Relaxed structures: FeNi3B4

Shear strain was applied to FeNi3B4 between [010] and [001]. The strain is the decrease of the right angle between them, in hundredths of a radian. Indices refer to the conventional cell of the ordered crystal (Cm). Only the atoms relaxed in the strained cells.

FeNi3B4 (Cm), +0.75% shear strain between [010] and [001], spin-polarized, relaxed in PBEsol (VASP):
8
Lattice="-2.9758 1.0543 -2.6808 2.9838 1.0767 -2.6808 -0.0146 -3.9006 0" pbc="T T T"
B 0.007 1.361 -4.912
Ni -1.475 0.356 -3.742
Ni 1.478 0.366 -3.742
Ni -0.005 -1.563 -2.955
B 0.004 0.359 -2.163
B -1.512 -2.627 -1.822
B 1.489 -2.616 -1.821
Fe -0.012 -2.715 -0.29

FeNi3B4 (Cm), +1.5% shear strain between [010] and [001], spin-polarized, relaxed in PBEsol (VASP):
8
Lattice="-2.9718 1.0432 -2.6808 2.9878 1.0879 -2.6808 -0.0293 -3.9006 0" pbc="T T T"
B 0.014 1.361 -4.912
Ni -1.474 0.35 -3.742
Ni 1.479 0.372 -3.742
Ni -0.01 -1.563 -2.955
B 0.007 0.359 -2.164
B -1.523 -2.633 -1.822
B 1.478 -2.61 -1.82
Fe -0.023 -2.715 -0.29

FeNi3B4 (Cm), +2.25% shear strain between [010] and [001], spin-polarized, relaxed in PBEsol (VASP):
8
Lattice="-2.9678 1.032 -2.6808 2.9918 1.099 -2.6808 -0.0439 -3.9006 0" pbc="T T T"
B 0.02 1.361 -4.912
Ni -1.473 0.345 -3.742
Ni 1.48 0.377 -3.741
Ni -0.015 -1.563 -2.956
B 0.011 0.36 -2.164
B -1.534 -2.639 -1.822
B 1.466 -2.604 -1.82
Fe -0.035 -2.715 -0.29
